Relaxed structures: Mo12Pt2AgAl

Biaxial strain was applied to Mo12Pt2AgAl in the (010) plane. Positive strain is tensile. Indices refer to the conventional cell of the ordered crystal (P2/m). The atoms and the rest of the lattice relaxed, so that the only stress is the imposed one.

Mo12Pt2AgAl (P2/m), relaxed in SCAN (VASP):
{"group": "P2/m", "cell": {"a": 7.007, "b": 4.973, "c": 7.037, "beta": 90.19}, "sites": [["Ag", "1g", 0.5, 0, 0.5], ["Al", "1f", 0, 0.5, 0.5], ["Mo", "2m", 0.1214, 0, 0.3766], ["Mo", "2m", 0.3763, 0, 0.1227], ["Mo", "2n", 0.1231, 0.5, 0.1306], ["Mo", "2n", 0.3691, 0.5, 0.3746], ["Mo", "4o", 0.2471, 0.2516, 0.7523], ["Pt", "1a", 0, 0, 0], ["Pt", "1e", 0.5, 0.5, 0]]}

Mo12Pt2AgAl (P2/m), -1% biaxial strain in the (010) plane, relaxed in PBE (VASP):
{"group": "P2/m", "cell": {"a": 7.006, "b": 5.047, "c": 7.015, "beta": 90.15}, "sites": [["Ag", "1g", 0.5, 0, 0.5], ["Al", "1f", 0, 0.5, 0.5], ["Mo", "2m", 0.1214, 0, 0.3772], ["Mo", "2m", 0.3764, 0, 0.1224], ["Mo", "2n", 0.1228, 0.5, 0.1302], ["Mo", "2n", 0.3697, 0.5, 0.3764], ["Mo", "4o", 0.2474, 0.2518, 0.7507], ["Pt", "1a", 0, 0, 0], ["Pt", "1e", 0.5, 0.5, 0]]}

Mo12Pt2AgAl (P2/m), -1% biaxial strain in the (010) plane, relaxed in SCAN (VASP):
{"group": "P2/m", "cell": {"a": 6.942, "b": 5.006, "c": 6.963, "beta": 90.21}, "sites": [["Ag", "1g", 0.5, 0, 0.5], ["Al", "1f", 0, 0.5, 0.5], ["Mo", "2m", 0.1212, 0, 0.3773], ["Mo", "2m", 0.3769, 0, 0.1222], ["Mo", "2n", 0.1213, 0.5, 0.1311], ["Mo", "2n", 0.3692, 0.5, 0.3763], ["Mo", "4o", 0.248, 0.2517, 0.752], ["Pt", "1a", 0, 0, 0], ["Pt", "1e", 0.5, 0.5, 0]]}

Mo12Pt2AgAl (P2/m), -2% biaxial strain in the (010) plane, relaxed in PBE (VASP):
{"group": "P2/m", "cell": {"a": 6.936, "b": 5.081, "c": 6.944, "beta": 90.15}, "sites": [["Ag", "1g", 0.5, 0, 0.5], ["Al", "1f", 0, 0.5, 0.5], ["Mo", "2m", 0.1214, 0, 0.3775], ["Mo", "2m", 0.3771, 0, 0.1223], ["Mo", "2n", 0.122, 0.5, 0.1298], ["Mo", "2n", 0.3702, 0.5, 0.3775], ["Mo", "4o", 0.2476, 0.2517, 0.7506], ["Pt", "1a", 0, 0, 0], ["Pt", "1e", 0.5, 0.5, 0]]}

Mo12Pt2AgAl (P2/m), -2% biaxial strain in the (010) plane, relaxed in SCAN (VASP):
{"group": "P2/m", "cell": {"a": 6.872, "b": 5.042, "c": 6.893, "beta": 90.21}, "sites": [["Ag", "1g", 0.5, 0, 0.5], ["Al", "1f", 0, 0.5, 0.5], ["Mo", "2m", 0.121, 0, 0.3776], ["Mo", "2m", 0.3776, 0, 0.1219], ["Mo", "2n", 0.1205, 0.5, 0.1307], ["Mo", "2n", 0.3693, 0.5, 0.3781], ["Mo", "4o", 0.2485, 0.2517, 0.7518], ["Pt", "1a", 0, 0, 0], ["Pt", "1e", 0.5, 0.5, 0]]}

Mo12Pt2AgAl (P2/m), -3% biaxial strain in the (010) plane, relaxed in PBE (VASP):
{"group": "P2/m", "cell": {"a": 6.865, "b": 5.117, "c": 6.873, "beta": 90.15}, "sites": [["Ag", "1g", 0.5, 0, 0.5], ["Al", "1f", 0, 0.5, 0.5], ["Mo", "2m", 0.1215, 0, 0.3777], ["Mo", "2m", 0.3777, 0, 0.1223], ["Mo", "2n", 0.1213, 0.5, 0.1294], ["Mo", "2n", 0.3707, 0.5, 0.3784], ["Mo", "4o", 0.2477, 0.2516, 0.7504], ["Pt", "1a", 0, 0, 0], ["Pt", "1e", 0.5, 0.5, 0]]}

Mo12Pt2AgAl (P2/m), -3% biaxial strain in the (010) plane, relaxed in SCAN (VASP):
{"group": "P2/m", "cell": {"a": 6.802, "b": 5.078, "c": 6.822, "beta": 90.21}, "sites": [["Ag", "1g", 0.5, 0, 0.5], ["Al", "1f", 0, 0.5, 0.5], ["Mo", "2m", 0.1209, 0, 0.3778], ["Mo", "2m", 0.3782, 0, 0.1218], ["Mo", "2n", 0.12, 0.5, 0.1304], ["Mo", "2n", 0.3697, 0.5, 0.3791], ["Mo", "4o", 0.2486, 0.2516, 0.7514], ["Pt", "1a", 0, 0, 0], ["Pt", "1e", 0.5, 0.5, 0]]}

Mo12Pt2AgAl (P2/m), -3% biaxial strain in the (010) plane, other dimensions held, relaxed in PBE (VASP):
{"group": "P2/m", "cell": {"a": 6.865, "b": 5.015, "c": 6.873, "beta": 90.15}, "sites": [["Ag", "1g", 0.5, 0, 0.5], ["Al", "1f", 0, 0.5, 0.5], ["Mo", "2m", 0.1218, 0, 0.3775], ["Mo", "2m", 0.3769, 0, 0.123], ["Mo", "2n", 0.1221, 0.5, 0.1299], ["Mo", "2n", 0.3702, 0.5, 0.3777], ["Mo", "4o", 0.2476, 0.2516, 0.7501], ["Pt", "1a", 0, 0, 0], ["Pt", "1e", 0.5, 0.5, 0]]}

Mo12Pt2AgAl (P2/m), -3% biaxial strain in the (010) plane, other dimensions held, relaxed in SCAN (VASP):
{"group": "P2/m", "cell": {"a": 6.802, "b": 4.974, "c": 6.822, "beta": 90.21}, "sites": [["Ag", "1g", 0.5, 0, 0.5], ["Al", "1f", 0, 0.5, 0.5], ["Mo", "2m", 0.1214, 0, 0.3777], ["Mo", "2m", 0.3774, 0, 0.1229], ["Mo", "2n", 0.1209, 0.5, 0.1306], ["Mo", "2n", 0.3693, 0.5, 0.3781], ["Mo", "4o", 0.2485, 0.2516, 0.7511], ["Pt", "1a", 0, 0, 0], ["Pt", "1e", 0.5, 0.5, 0]]}
